Relaxed structures: ZnGeSe

In ZnGeSe, every Ge atom was replaced by Si or Sn. Each began in the structure of ZnGeSe, and the atoms and the lattice relaxed within its symmetry.

ZnGeSe (P3m1), relaxed in r2SCAN (our DFT code):
{"group": "P3m1", "cell": {"a": 3.716, "c": 4.911}, "sites": [["Ge", "1b", "1/3", "2/3", 0.7091], ["Se", "1c", "2/3", "1/3", 0.3532], ["Zn", "1a", 0, 0, 0.0415]]}

ZnGeSe (P3m1), relaxed in LDA (GPAW):
{"group": "P3m1", "cell": {"a": 3.637, "c": 4.813}, "sites": [["Ge", "1b", "1/3", "2/3", 0.7129], ["Se", "1c", "2/3", "1/3", 0.3493], ["Zn", "1a", 0, 0, 0.0416]]}

ZnGeSe (P3m1), relaxed in r2SCAN+SOC (our DFT code):
{"group": "P3m1", "cell": {"a": 3.716, "c": 4.91}, "sites": [["Ge", "1b", "1/3", "2/3", 0.7091], ["Se", "1c", "2/3", "1/3", 0.3531], ["Zn", "1a", 0, 0, 0.0416]]}

ZnGeSe (P3m1), relaxed in OFR2 (VASP):
{"group": "P3m1", "cell": {"a": 3.681, "c": 4.871}, "sites": [["Ge", "1b", "1/3", "2/3", 0.711], ["Se", "1c", "2/3", "1/3", 0.3526], ["Zn", "1a", 0, 0, 0.0402]]}

ZnGeSe (P3m1), relaxed in HSE06 (our DFT code):
{"group": "P3m1", "cell": {"a": 3.699, "c": 5.011}, "sites": [["Ge", "1b", "1/3", "2/3", 0.702], ["Se", "1c", "2/3", "1/3", 0.3559], ["Zn", "1a", 0, 0, 0.0459]]}

ZnSiSe (P3m1), unstable to distortion according to a learned potential, relaxed in PBEsol (our DFT code):
{"group": "P3m1", "cell": {"a": 3.553, "c": 4.895}, "sites": [["Se", "1c", "2/3", "1/3", 0.3817], ["Si", "1b", "1/3", "2/3", 0.7027], ["Zn", "1a", 0, 0, 0.0194]]}

ZnSiSe (P3m1), unstable to distortion according to a learned potential, relaxed in LDA (GPAW):
{"group": "P3m1", "cell": {"a": 3.534, "c": 4.816}, "sites": [["Se", "1c", "2/3", "1/3", 0.3772], ["Si", "1b", "1/3", "2/3", 0.7059], ["Zn", "1a", 0, 0, 0.0207]]}

ZnSiSe (P3m1), unstable to distortion according to a learned potential, relaxed in r2SCAN+SOC (our DFT code):
{"group": "P3m1", "cell": {"a": 3.605, "c": 4.916}, "sites": [["Se", "1c", "2/3", "1/3", 0.3845], ["Si", "1b", "1/3", "2/3", 0.7024], ["Zn", "1a", 0, 0, 0.017]]}

ZnSiSe (P3m1), unstable to distortion according to a learned potential, relaxed in OFR2 (VASP):
{"group": "P3m1", "cell": {"a": 3.583, "c": 4.869}, "sites": [["Se", "1c", "2/3", "1/3", 0.3805], ["Si", "1b", "1/3", "2/3", 0.7045], ["Zn", "1a", 0, 0, 0.0189]]}

ZnSiSe (P3m1), unstable to distortion according to a learned potential, relaxed in HSE06 (our DFT code):
{"group": "P3m1", "cell": {"a": 3.568, "c": 5.028}, "sites": [["Se", "1c", "2/3", "1/3", 0.3901], ["Si", "1b", "1/3", "2/3", 0.6959], ["Zn", "1a", 0, 0, 0.0179]]}

ZnSnSe (P3m1), relaxed in PBEsol (our DFT code):
{"group": "P3m1", "cell": {"a": 3.803, "c": 5.216}, "sites": [["Se", "1c", "2/3", "1/3", 0.3225], ["Sn", "1b", "1/3", "2/3", 0.7136], ["Zn", "1a", 0, 0, 0.0677]]}

ZnSnSe (P3m1), relaxed in LDA (GPAW):
{"group": "P3m1", "cell": {"a": 3.761, "c": 5.141}, "sites": [["Se", "1c", "2/3", "1/3", 0.3215], ["Sn", "1b", "1/3", "2/3", 0.7161], ["Zn", "1a", 0, 0, 0.0662]]}

ZnSnSe (P3m1), relaxed in r2SCAN+SOC (our DFT code):
{"group": "P3m1", "cell": {"a": 3.857, "c": 5.233}, "sites": [["Se", "1c", "2/3", "1/3", 0.3235], ["Sn", "1b", "1/3", "2/3", 0.7136], ["Zn", "1a", 0, 0, 0.0668]]}

ZnSnSe (P3m1), relaxed in OFR2 (VASP):
{"group": "P3m1", "cell": {"a": 3.825, "c": 5.177}, "sites": [["Se", "1c", "2/3", "1/3", 0.3252], ["Sn", "1b", "1/3", "2/3", 0.7143], ["Zn", "1a", 0, 0, 0.0643]]}

ZnSnSe (P3m1), relaxed in HSE06 (our DFT code):
{"group": "P3m1", "cell": {"a": 3.843, "c": 5.306}, "sites": [["Se", "1c", "2/3", "1/3", 0.3227], ["Sn", "1b", "1/3", "2/3", 0.7099], ["Zn", "1a", 0, 0, 0.0711]]}

ZnSiSe (P3m1), held on the lattice of ZnGeSe, relaxed in r2SCAN (our DFT code):
{"group": "P3m1", "cell": {"a": 3.716, "c": 4.911}, "sites": [["Se", "1c", "2/3", "1/3", 0.3886], ["Si", "1b", "1/3", "2/3", 0.7017], ["Zn", "1a", 0, 0, 0.0135]]}

ZnSiSe (P3m1), held on the lattice of ZnGeSe, relaxed in PBEsol (our DFT code):
{"group": "P3m1", "cell": {"a": 3.674, "c": 4.883}, "sites": [["Se", "1c", "2/3", "1/3", 0.3855], ["Si", "1b", "1/3", "2/3", 0.7019], ["Zn", "1a", 0, 0, 0.0165]]}

ZnSiSe (P3m1), held on the lattice of ZnGeSe, relaxed in LDA (GPAW):
{"group": "P3m1", "cell": {"a": 3.637, "c": 4.813}, "sites": [["Se", "1c", "2/3", "1/3", 0.3796], ["Si", "1b", "1/3", "2/3", 0.7052], ["Zn", "1a", 0, 0, 0.019]]}

ZnSiSe (P3m1), held on the lattice of ZnGeSe, relaxed in r2SCAN+SOC (our DFT code):
{"group": "P3m1", "cell": {"a": 3.716, "c": 4.912}, "sites": [["Se", "1c", "2/3", "1/3", 0.3886], ["Si", "1b", "1/3", "2/3", 0.7018], ["Zn", "1a", 0, 0, 0.0134]]}

ZnSiSe (P3m1), held on the lattice of ZnGeSe, relaxed in OFR2 (VASP):
{"group": "P3m1", "cell": {"a": 3.681, "c": 4.871}, "sites": [["Se", "1c", "2/3", "1/3", 0.3839], ["Si", "1b", "1/3", "2/3", 0.7036], ["Zn", "1a", 0, 0, 0.0162]]}

ZnSiSe (P3m1), held on the lattice of ZnGeSe, relaxed in HSE06 (our DFT code):
{"group": "P3m1", "cell": {"a": 3.7, "c": 5.009}, "sites": [["Se", "1c", "2/3", "1/3", 0.3953], ["Si", "1b", "1/3", "2/3", 0.695], ["Zn", "1a", 0, 0, 0.0135]]}
